Crystal record: Sn2Pb2SSe3 (P3m1)

This crystal was built from Mg2Cd2SSe3 (P3m1; itself made from CdSe by substitution) by replacing Cd by Pb, then replacing Mg by Sn.

How was it computed?
Structure relaxed by HSE06 in the program VASP. Relaxed separately: r2SCAN (VASP) and the machine-learned potential MACE-MPA-0.

Computing times, on virtual CPUs of a shared Intel Xeon server
Method | k-points | One run
HSE06 (VASP) | 5×5×2 | not given
r2SCAN (VASP) | 7×7×2 | not given
GLLB-SC (GPAW) | 7×7×2 | 96 s on 2 CPUs
M05-2X (VASP) | 4×4×1 | not given
MACE-MPA-0 | n/a | under 1 s on 1 CPU
One run is the wall time to compute the 8-atom cell from scratch, at fixed geometry with those k-points, plus any analysis of its bands, orbitals and charges, which differs between methods. Semilocal runs correct the energies, forces and stresses of HSE06 (VASP) for a coarse k-mesh, and a single run's time leaves them out.

The cell's proportions changed by 49% as it relaxed. A machine-learned potential finds that this structure, once disturbed, distorts and gains at least 80 meV per atom. Spin-orbit coupling is left out of the properties listed below, though the crystal holds Pb. The formation energy's elemental references include the S8 molecule. The HSE06 k-mesh is coarse, which can put its gap about 0.05 eV off.

Where are the atoms?
The crystal is trigonal (P3m1). Its primitive cell in extended XYZ format, in Å:
8
Lattice="5.0922 0 0 -2.5461 4.41 0 0 0 12.27" pbc="T T T"
Sn 2.546 1.47 8.948
Sn 0 2.94 12.068
S 0 2.94 2.483
Se 2.546 1.47 5.649
Se 2.546 1.47 11.803
Se 0 2.94 8.77
Pb 2.546 1.47 2.719
Pb 0 2.94 5.863

What does the calculation predict?
Property | Method and value
Band gap (eV) | HSE06 gives 1.32, r2SCAN gives 1.11
Formation energy (eV/atom) | HSE06 gives −0.380, r2SCAN gives −0.412, MACE-MPA-0 gives −0.386
Volume per atom (Å³) | HSE06 gives 34.44, r2SCAN gives 34.59, MACE-MPA-0 gives 34.90
Harmonic-mean hole mass (m_e) | r2SCAN gives 0.56

In HSE06 the gap is direct. M05-2X typically makes a semiconductor's gap 2.1 eV too wide. The hybrid M05-2X in the program VASP disagrees on the band gap, giving 3.19 eV. SOGGA11 in the program VASP disagrees on the harmonic-mean hole mass, giving 0.21 m_e.

What is known of its stability?
At 0 K, MACE-MPA-0 finds it unstable against strain.